Crystal record: Zn3Hg3SeTe5 (Pmm2)

Zn3Hg3SeTe5 was modelled from Cd3Hg3SeTe5 (Pmm2; itself made from CdTe by substitution) by replacing Cd by Zn.

Method
Our DFT code relaxed the cell in r2SCAN, with our DFT code's soft PAW datasets, plane waves to 500 eV, Gaussian smearing of 0.02 eV. That geometry also served for the hybrid HSE06 (VASP).

Computing times, on virtual CPUs of a shared AMD EPYC server
Method | k-points | One run
r2SCAN (our DFT code) | 6×6×1 | 81 s on 1 CPU
r2SCAN+D4 (our DFT code) | 6×6×1 | 51 s on 1 CPU
OFR2 (VASP) | 6×6×1 | not given
PBE0 (VASP) | 3×3×1 | not given
HSE06 (VASP) | 3×3×1 | not given
One run is the wall time to compute the 12-atom cell from scratch, at fixed geometry with those k-points, plus any analysis of its bands, orbitals and charges, which differs between methods.

Spin-orbit coupling is left out of the properties listed below, though the crystal holds Hg and Te. For the thermal conductivity, force constants were fitted to randomly displaced supercells, with k-meshes of their own, for the phonons' Boltzmann equation with three-phonon, four-phonon and isotope scattering. The crystal is perfect, ordered and at its 0 K volume, and conduction and scattering by electrons are left out. With r2SCAN or PBEsol, half of about 90 measured crystals came within a fifth and nine in ten within a factor of 2, not counting the softest and most anharmonic, for which no value is given. Heat that tunnels between modes is added, by Wigner's formula. Where a gap was too narrow for Born charges, long-range dipole forces are left out, which in tests changed a value by up to about 10%. A random alloy can conduct several times less than an ordered one, and tens of times less if its masses differ widely. A learned potential lacks long-range dipole forces, and is typically 10 to 25% from DFT.

Structure
The crystal is orthorhombic (Pmm2). Its primitive cell in POSCAR format:
Zn3Hg3SeTe5
1.0
4.4169 0 0
0 4.4316 0
0 0 18.9038
Se Zn Te Hg
1 3 5 3
Direct
0 0.5 0.2325
0 0 0.0106
0.5 0.5 0.167
0 0 0.6693
0.5 0 0.4065
0 0.5 0.5915
0.5 0 0.7475
0 0.5 0.9329
0.5 0 0.0893
0 0 0.3144
0.5 0.5 0.4984
0.5 0.5 0.84

Properties
Band gap (eV): r2SCAN gives 0.32, HSE06 gives 0.77
Formation energy (eV/atom): r2SCAN gives −0.387
Volume per atom (Å³): r2SCAN gives 30.84
Mean lattice thermal conductivity at 300 K (W/(m K)): r2SCAN gives 0.897

In r2SCAN the valence edge is mainly Te p; the conduction edge is mainly Hg s, Zn s and Te s. PBE0 typically makes a semiconductor's gap 0.5 eV too wide. The hybrid PBE0 in the program VASP disagrees on the band gap, giving 1.40 eV. PBEsol in our DFT code disagrees on the mean lattice thermal conductivity at 300 K, giving 1.276 W/(m K).

Stability
At 0 K, r2SCAN finds no imaginary vibration at the zone centre.